Tetragonal La2MnGa10 from first principles

The starting structure is that of Ce2NiGa10 (I4/mmm), with Ni replaced by Mn, and Ce replaced by La.

Method
VASP relaxed the atoms and the lattice in PBE, with PBE PAW potentials (Mn_pv, Ga_d, La), a 520 eV cutoff, Gaussian smearing of 0.1 eV and 6×6×1 k-points along the computed cell's own vectors. The spins are collinear and spin–orbit coupling is left out, so no moment has an orbital part. An atom's moment is the part within a sphere round it, so the atoms' moments needn't add up to the cell's. In a test, such moments on V to Ni lay typically 0.2 to 0.4 μB from measured ordered moments. In a test, a search of spin orders like the one below ended with antiparallel spins for three in four known antiferromagnets, and with parallel ones for seven in eight ferromagnets.

Computing times, on virtual CPUs of a shared server
Method | k-points | Work | Runs | Total CPU time
PBE (VASP) | 6×6×1 | 1 cell of 26 atoms, relaxed | 10 | 16 h
A total includes any relaxation, mostly from another method's geometry, and further runs for band edges, spin states, other properties or references, whose cells and meshes can differ.

The PBE formation energy is against the pure elements, each relaxed by the same method, and has no fitted corrections. In a test on known compounds, such values lay typically 0.05 eV per atom from measured enthalpies, and over 0.18 in one case of ten. It doesn't show whether the crystal is stable against other compounds.

Structure
The crystal is tetragonal (I4/mmm). Its 26-atom cell in JSON:
{"lattice_angstrom": [[0.0, -4.3428, 0.0], [-4.3428, 0.0, 0.0], [0.0, 0.0, -27.4769]], "species": ["Mn", "Mn", "Ga", "Ga", "Ga", "Ga", "Ga", "Ga", "Ga", "Ga", "Ga", "Ga", "Ga", "Ga", "Ga", "Ga", "Ga", "Ga", "Ga", "Ga", "Ga", "Ga", "La", "La", "La", "La"], "fractional": [[0.5, 0.5, 0.0], [0.0, 0.0, 0.5], [0.0, 0.0, 0.1968], [0.5, 0.0, 0.25], [0.0, 0.5, 0.25], [0.5, 0.0, 0.0511], [0.0, 0.5, 0.0511], [0.0, 0.5, 0.4489], [0.5, 0.0, 0.4489], [0.5, 0.5, 0.3931], [0.0, 0.0, 0.1069], [0.5, 0.5, 0.3032], [0.5, 0.5, 0.6968], [0.0, 0.5, 0.75], [0.5, 0.0, 0.75], [0.0, 0.5, 0.5511], [0.5, 0.0, 0.5511], [0.5, 0.0, 0.9489], [0.0, 0.5, 0.9489], [0.0, 0.0, 0.8931], [0.5, 0.5, 0.6069], [0.0, 0.0, 0.8032], [0.0, 0.0, 0.3556], [0.5, 0.5, 0.1444], [0.5, 0.5, 0.8556], [0.0, 0.0, 0.6444]]}

Spin moments in μB, in the same order of atoms:
PBE: 2.66 −2.66 −0.01 0.00 0.00 −0.03 −0.03 0.03 0.03 0.00 0.00 0.01 0.01 0.00 0.00 0.03 0.03 −0.03 −0.03 0.00 0.00 −0.01 0.02 −0.02 −0.02 0.02

Results
Net spin moment of the 26-atom cell: PBE gives 0.00 μB
Formation energy: PBE gives −0.397 eV/atom
Volume: PBE gives 19.93 Å³ per atom

In PBE the state given has antiparallel spins that cancel, and no gap or one of under 0.1 eV. Its spins started with sizes of 4 μB on Mn. The cell was doubled to hold this order. The crystal was first relaxed from a start with parallel spins, and two other patterns of signs were then tried at that geometry. The lower lay 7 meV per atom of Mn below the first state, so it was relaxed in its turn and is the one given. The first had parallel spins, with a net moment of 4.78 μB for this cell. So small a difference leaves the true order open. The relaxation kept the symmetry of the atoms and their starting spins. Any distortions of under 0.02 Å were then averaged out.